Monoclinic Hg2Ge2PAs3 from first principles

The starting structure is a calculated one from the Open Quantum Materials Database.

Method
r2SCAN: meta-GGA DFT (VASP), gave the structure
PBEsol: plane-wave DFT (VASP), relaxed for itself
MACE-MPA-0: machine-learned potential, relaxed for itself
r2SCAN-L: meta-GGA DFT (VASP), relaxed for itself

Computing times, on virtual CPUs of a shared Intel Xeon server
Method | k-points | One run
r2SCAN (VASP) | 5×5×5 | 6.7 min on 1 CPU
PBEsol (VASP) | 5×5×5 | 2.3 min on 1 CPU
revTPSS (VASP) | 5×5×5 | 5.7 min on 1 CPU
r2SCAN-L (VASP) | 5×5×5 | 6.2 min on 2 CPUs
HSE06 (VASP) | 2×2×2 | 91 s on 4 CPUs
MACE-MPA-0 | n/a | under 1 s on 1 CPU
One run is the wall time to compute the 8-atom cell from scratch, at fixed geometry with those k-points, plus any analysis of its bands, orbitals and charges, which differs between methods. Semilocal runs correct the energies, forces and stresses of HSE06 (VASP) for a coarse k-mesh, and a single run's time leaves them out.

The formation energy's elemental references include orthorhombic P. r2SCAN-L is an orbital-free form of r2SCAN, which takes the density's Laplacian in place of the kinetic energy density.

Structure
The crystal is monoclinic (C2). Its primitive cell in POSCAR format:
Hg2Ge2PAs3
1.0
6.3326 -2.9642 0.0141
6.3326 2.9642 0.0141
-2.7011 0 5.2435
P Ge As Hg
1 2 3 2
Direct
0.2762 0.7238 0.5
0.6096 0.6376 0.3766
0.3624 0.3904 0.6234
0.7139 0.2861 0
0.986 0.5168 0.7265
0.4832 0.014 0.2735
0.119 0.1207 0.8536
0.8793 0.881 0.1464

Hg has 3 As at 2.63 to 2.67 and 1 P at 2.54 Å; Ge has 3 As at 2.44 to 2.46 and 1 P at 2.36 Å.

Properties
Property | Method and value
Formation energy (eV/atom) | r2SCAN gives 0.001, PBEsol gives 0.031, MACE-MPA-0 gives 0.051, r2SCAN-L gives 0.051
Bulk modulus (GPa) | PBEsol gives 64
Shear modulus (GPa) | PBEsol gives 31

Stability
At 0 K, PBEsol finds no imaginary vibration at the zone centre, though SOGGA11 in the program VASP finds a vibration that is very soft or unstable.